Crystal record: NbW2CrAsP (P4mm)

NbW2CrAsP was modelled from NbW2CrP2 (P4mm; itself made from NbCrN by substitution) by making a 1 + 1 superlattice of P and As (100) planes (on the ordered crystal's own axes).

Method
Structure relaxed by PBE in a DFT program. Also run on that structure: r2SCAN. Relaxed separately: the machine-learned potential PET-OMat-S.

Computing times, on virtual CPUs of a shared Intel Xeon (Granite Rapids) server
Method | k-points | One run
PBE | 11×11×4 | 68 s on 1 CPU
r2SCAN | 11×11×4 | 3.9 min on 1 CPU
PET-OMat-S | n/a | under 1 s on 1 CPU
One run is the wall time to compute the 6-atom cell from scratch, at fixed geometry with those k-points, plus any analysis of its bands, orbitals and charges, which differs between methods.

The density of states is a broadened average over interpolated bands, and can be 20% or more from the value at the Fermi level itself. The properties listed below are for a state with no moment on Cr. The formation energy's elemental references include orthorhombic P.

Properties
Property | PBE | PET-OMat-S | r2SCAN
Formation energy (eV/atom) | −0.145 | −0.134 | n/a
Volume per atom (Å³) | 15.22 | 15.12 | n/a
Bulk modulus (GPa) | n/a | 187 | n/a
Density of states within 0.4 eV of E_F (states/eV per atom) | 0.58 | n/a | 0.49

It has no band gap in PBE, and the states at the Fermi level are mainly W d and Cr d.

Stability
At 0 K, PET-OMat-S finds no imaginary vibration in a supercell of 24 atoms.

Structure
The crystal is tetragonal (P4mm). Its primitive cell in fractional coordinates:
a, b, c = 3.213, 3.213, 8.845 Å; α, β, γ = 90°, 90°, 90°
As 0 0 0.899
P 0.5 0.5 0.1114
Cr 0 0 0.5741
Nb 0.5 0.5 0.7624
W 0.5 0.5 0.4239
W 0 0 0.2292